SrCa5Ge2O2 (I4/mmm)

SrCa5Ge2O2 was built from Ca3GeO (Pm-3m) by replacing 16.7% of the Ca by Sr in an ordered pattern.

Structure relaxed by r2SCAN in a DFT program. Relaxed separately: the hybrid HSE06, PBEsol and the machine-learned potential MACE-MPA-0.

Computing times, on virtual CPUs of a shared Intel Xeon server
Method | k-points | One run
r2SCAN | 5×5×5 | 94 s on 1 CPU
PBEsol | 5×5×5 | 57 s on 1 CPU
r2SCAN+rVV10 | 5×5×5 | 47 s on 1 CPU
r2SCANh | 3×3×3 | 2.2 min on 1 CPU
HSE06 | 3×3×3 | 87 s on 1 CPU
MACE-MPA-0 | n/a | under 1 s on 1 CPU
One run is the wall time to compute the 10-atom cell from scratch, at fixed geometry with those k-points, plus any analysis of its bands, orbitals and charges, which differs between methods. Semilocal runs correct the energies, forces and stresses of r2SCANh and HSE06 for a coarse k-mesh, and a single run's time leaves them out.

A machine-learned potential finds that this structure, once disturbed, distorts and gains at least 6 meV per atom. The HSE06 k-mesh is coarse, which can put its gap about 0.1 eV off.

The crystal is tetragonal (I4/mmm). Its primitive cell in POSCAR format:
SrCa5Ge2O2
1.0
-4.8237 0 -4.7358
4.8237 0 -4.7358
4.8237 -4.7358 0
O Sr Ca Ge
2 1 5 2
Direct
0.2424 0.2576 0.5
0.7576 0.7424 0.5
0.5 0 0.5
0 0.5 0.5
0.5 0 0
0 0.5 0
0.5 0.5 0.5
0 0 0.5
0 0 0
0.5 0.5 0

Sr has 4 Ge at 3.35 and 2 O at 2.49 Å; Ca has 4 Ge at 3.35 to 3.38 and 2 O at 2.34 to 2.37 Å.

Property | r2SCAN | HSE06 | PBEsol | MACE-MPA-0
Band gap (eV) | 0.10 | 0.31 | 0.00 | n/a
Formation energy (eV/atom) | −1.701 | −1.563 | −1.593 | −1.592
Volume per atom (Å³) | 21.64 | 21.77 | 21.14 | 22.47
Bulk modulus (GPa) | n/a | n/a | 61 | 64
Harmonic-mean electron mass (m_e) | n/a | 0.059 | n/a | n/a
Harmonic-mean hole mass (m_e) | n/a | 0.07 | n/a | n/a
Shear modulus (GPa) | n/a | n/a | 51 | 47
Debye temperature from elasticity (K) | n/a | n/a | 442 | 429

The r2SCAN gap is so narrow that the bands may be crossed or inverted.

At 0 K, r2SCAN finds it unstable, with imaginary vibration at the zone centre (down to 56i cm⁻¹).